Relaxed structures: TiTaO4

In TiTaO4, every Ti atom was replaced by Y, In or La. Each began in the structure of TiTaO4, and the atoms and the lattice relaxed within its symmetry.

InTaO4 (P-4m2), unstable to distortion according to a learned potential, relaxed in PBEsol (VASP):
{"group": "P-4m2", "cell": {"a": 3.51, "c": 5.432}, "sites": [["In", "1c", 0.5, 0.5, 0.5], ["O", "2g", 0, 0.5, 0.1604], ["O", "2g", 0, 0.5, 0.7099], ["Ta", "1a", 0, 0, 0]]}

InTaO4 (P-4m2), held on the lattice of TiTaO4, relaxed in PBEsol (VASP):
{"group": "P-4m2", "cell": {"a": 3.459, "c": 5.047}, "sites": [["In", "1c", 0.5, 0.5, 0.5], ["O", "2g", 0, 0.5, 0.1813], ["O", "2g", 0, 0.5, 0.7183], ["Ta", "1a", 0, 0, 0]]}
